Crystal record: MgRh6Pd (C2/m)

MgRh6Pd was modelled from MgRh6Ni (C2/m) by replacing Ni by Pd.

The geometry is from PBEsol (GPAW, 600 eV cutoff) under symmetry constraints. Values from the machine-learned potential PET-OMat-S follow a separate relaxation.

Computing times, on virtual CPUs of a shared Intel Xeon server
Method | k-points | One run
PBEsol (GPAW) | 11×11×6 | 5.2 min on 8 CPUs
r2SCAN (VASP) | 11×11×6 | not given
PET-OMat-S | n/a | under 1 s on 1 CPU
One run is the wall time to compute the 8-atom cell from scratch, at fixed geometry with those k-points, plus any analysis of its bands, orbitals and charges, which differs between methods.

The density of states is a broadened average over interpolated bands, and can be 20% or more from the value at the Fermi level itself.

data_MgRh6Pd
_symmetry_space_group_name_H-M 'C2/m'
_symmetry_Int_Tables_number 12
_cell_length_a 8.528
_cell_length_b 3.83
_cell_length_c 7.66
_cell_angle_alpha 90
_cell_angle_beta 116.82
_cell_angle_gamma 90
loop_
_atom_site_label
_atom_site_fract_x
_atom_site_fract_y
_atom_site_fract_z
Mg1 0 0 0
Pd1 0 0 0.5
Rh1 0.75 0 0.1243
Rh2 0.2487 0 0.3727
Rh3 0.499 0 0.252

Property | Method and value
Formation energy (eV/atom) | PBEsol gives −0.066, PET-OMat-S gives −0.079
Volume per atom (Å³) | PBEsol gives 13.96, PET-OMat-S gives 14.40
Bulk modulus (GPa) | PET-OMat-S gives 198
Density of states at E_F (states/eV per atom) | PBEsol gives 1.19

It has no band gap in PBEsol, and the states at the Fermi level are mainly Rh d.

At 0 K, PET-OMat-S finds no imaginary vibration in a supercell of 64 atoms.